Crystal record: Co2ZrSnH6 (Amm2)

The starting structure is that of ZrCoH3 (Cmcm), with half of the Zr replaced by Sn in one ordered arrangement.

We optimised the atoms and lattice with plane-wave PBEsol in VASP, keeping the symmetry. We then ran r2SCAN (VASP) on the result. For comparison we relaxed it with the machine-learned potential PET-OMat-S.

Computing times, on virtual CPUs of a shared server
Method | k-points | One run
PBEsol (VASP) | 8×11×11 | 3.3 min on 8 CPUs
r2SCAN (VASP) | 8×11×11 | 10 min on 12 CPUs
PET-OMat-S | n/a | under 1 s on 1 CPU
One run is the wall time to compute the 10-atom cell from scratch, at fixed geometry with those k-points, plus any analysis of its bands, orbitals and charges, which differs between methods.

The density of states is a broadened average over interpolated bands, and can be 20% or more from the value at the Fermi level itself. The spins were started parallel, and another order may lie lower.

Formation energy (eV/atom): PBEsol gives −0.144, PET-OMat-S gives −0.072
Spin moment per atom (μB): PBEsol gives 0.05, r2SCAN gives 0.29
Volume per atom (Å³): PBEsol gives 8.45, PET-OMat-S gives 8.73
Bulk modulus (GPa): PET-OMat-S gives 90
Density of states at E_F (states/eV per atom): PBEsol gives 0.49, r2SCAN gives 0.16

It has no band gap in PBEsol, and the states at the Fermi level are mainly Co d.

At 0 K, PET-OMat-S finds it unstable, with imaginary vibration in a supercell of 80 atoms (down to 51i cm⁻¹).

The crystal is orthorhombic (Amm2). Its primitive cell in extended XYZ format, in Å:
10
Lattice="0 4.4938 0 1.6952 0 -5.543 -1.6952 0 -5.543" pbc="T T T"
H 0 2.247 -4.786
H 0 1.338 -8.926
H 0 3.156 -8.926
H 0 3.283 -1.889
H 0 1.21 -1.889
H 0 0 -6.743
Co 0 2.247 -10.177
Co 0 0 -0.86
Zr 0 2.247 -6.9
Sn 0 0 -4.335